CdTaNbO6 (Cm)

This crystal was derived from CaTa2O6 (C2/m) by replacing Ca by Cd, then replacing 50% of the Ta by Nb in an ordered pattern.

How was it computed?
Structure relaxed by r2SCAN in the program VASP. Also run on that structure: the hybrid HSE06 (VASP). Relaxed separately: PBEsol (VASP).

Computing times, on virtual CPUs of a shared Intel Xeon server
Method | k-points | One run
r2SCAN (VASP) | 7×7×4 | not given
PBEsol (VASP) | 7×7×4 | not given
MS2 (GPAW) | 7×7×4 | 8.3 min on 8 CPUs
MS-PBEl (VASP) | 7×7×4 | not given
r2SCAN50 (VASP) | 4×4×2 | not given
HSE06 (VASP) | 4×4×2 | not given
HSE06+BSE (VASP) | 7×7×4 | not given
One run is the wall time to compute the 9-atom cell from scratch, at fixed geometry with those k-points, plus any analysis of its bands, orbitals and charges, which differs between methods. The time of a method with +BSE in its name includes its semilocal bands and screening, but not the run whose gap it borrows.

Where are the atoms?
The crystal is monoclinic, Cm (No. 8), with a = 9.996 Å, b = 3.795 Å, c = 7.063 Å, β = 115.6°. Its sites are O 2a (0.015, 0, 0.691), 2a (0.984, 0, 0.308), 2a (0.302, 0, 0.434), 2a (0.699, 0, 0.565), 2a (0.338, 0, 0.886), 2a (0.660, 0, 0.111); Cd 2a (0.002, 0, 0.003); Nb 2a (0.179, 0, 0.633); Ta 2a (0.820, 0, 0.369). Ta has 6 O at 1.83 to 2.27 Å; Nb has 6 O at 1.80 to 2.28 Å; Cd has 6 O at 2.24 to 2.41 Å.

What does the calculation predict?
Property | r2SCAN | HSE06 | PBEsol
Band gap (eV) | 3.91 | 5.01 | 3.42
Formation energy (eV/atom) | −2.688 | n/a | −2.482
Volume per atom (Å³) | 13.42 | n/a | 13.30
Mean static permittivity | n/a | n/a | 16.2
Bulk modulus (GPa) | 118 | n/a | 114
Harmonic-mean hole mass (m_e) | 1.21 | n/a | 1.15

In r2SCAN the valence edge is mainly O p; the conduction edge is mainly Nb d. r2SCAN50 typically makes a semiconductor's gap 2.2 eV too wide. The hybrid r2SCAN50 in the program VASP disagrees on the band gap, giving 8.31 eV. Excitons were added by the Bethe-Salpeter equation (HSE06+BSE, in VASP), on PBEsol bands moved rigidly to the gap of HSE06. In tests, such excitons' binding energies lay up to 35% above those of published calculations. The ions are held still. In a polar crystal their screening weakens the real binding, at times severalfold if it is well under 1 eV. The equation's k-mesh and limited bands can put its refractive index 5% off, or 10% near the absorption edge. HSE06's gap is often 1 to 3 eV too narrow in a wide-gap crystal, and about 1 eV in a thin film, which puts the excitons too low by as much, and an index up to 15% too high. In HSE06+BSE, the lowest direct exciton's binding energy is 0.64 eV, the lowest bright exciton's energy is 4.58 eV and the mean refractive index at 589 nm is 2.20. The binding energy counts from the smallest direct gap, and that exciton is dark or weak.

What is known of its stability?
At 0 K, PBEsol finds no imaginary vibration at the zone centre.